Crystal record: Y4CTe2 (C2/m)

The starting structure is a calculated one from the Alexandria database (agm005939678).

Method
Our DFT code relaxed the cell in r2SCAN, with our DFT code's soft PAW datasets, plane waves to 500 eV, Gaussian smearing of 0.1 eV. That geometry also served for the hybrid HSE06 (our DFT code). A copy was also relaxed with PBEsol (our DFT code).

Computing times, on virtual CPUs of a shared Intel Xeon server
Method | k-points | One run
r2SCAN (our DFT code) | 11×11×5 | 2.4 min on 2 CPUs
r2SCAN (VASP) | 11×11×5 | not given
PBEsol (our DFT code) | 11×11×5 | 2.6 min on 1 CPU
r2SCAN (our DFT code, second run) | 11×11×5 | 2.7 min on 1 CPU
HSE06 (our DFT code) | 10×10×5 | 69 s on 12 CPUs
One run is the wall time to compute the 7-atom cell from scratch, at fixed geometry with those k-points, plus any analysis of its bands, orbitals and charges, which differs between methods.

The formation energy's elemental references include diamond-cubic C. HSE06 tends to make a metal's bands too wide and its moments too large, so a GGA is often nearer to measurement. The density of states is a broadened average over interpolated bands, and can be 20% or more from the value at the Fermi level itself. A review of the runs doubts the density of states, as the average over energy may be far from the value at the Fermi level itself, and can even change the other way.

Structure
The crystal is monoclinic (C2/m). Its primitive cell in JSON:
{"lattice_angstrom": [[6.1059, -1.9568, 0.0009], [6.1059, 1.9568, 0.0009], [-3.6786, 0.0, 7.3558]], "species": ["C", "Y", "Y", "Y", "Y", "Te", "Te"], "fractional": [[0.0, 0.0, 0.0], [0.06, 0.06, 0.3261], [0.94, 0.94, 0.6739], [0.3604, 0.3604, 0.9483], [0.6396, 0.6396, 0.0517], [0.341, 0.341, 0.319], [0.659, 0.659, 0.681]]}

Stability
At 0 K, PBEsol finds no imaginary vibration at the zone centre.

Properties
Formation energy (eV/atom): r2SCAN gives −1.099, PBEsol gives −0.978
Volume per atom (Å³): r2SCAN gives 25.11, PBEsol gives 23.96
Bulk modulus (GPa): PBEsol gives 70
Density of states at E_F (states/eV per atom): r2SCAN gives 0.52, HSE06 gives 0.36, PBEsol gives 0.68
Shear modulus (GPa): PBEsol gives 45
Debye temperature from elasticity (K): PBEsol gives 311

It has no band gap in r2SCAN, and the states at the Fermi level are mainly Y d. It has none in HSE06 either.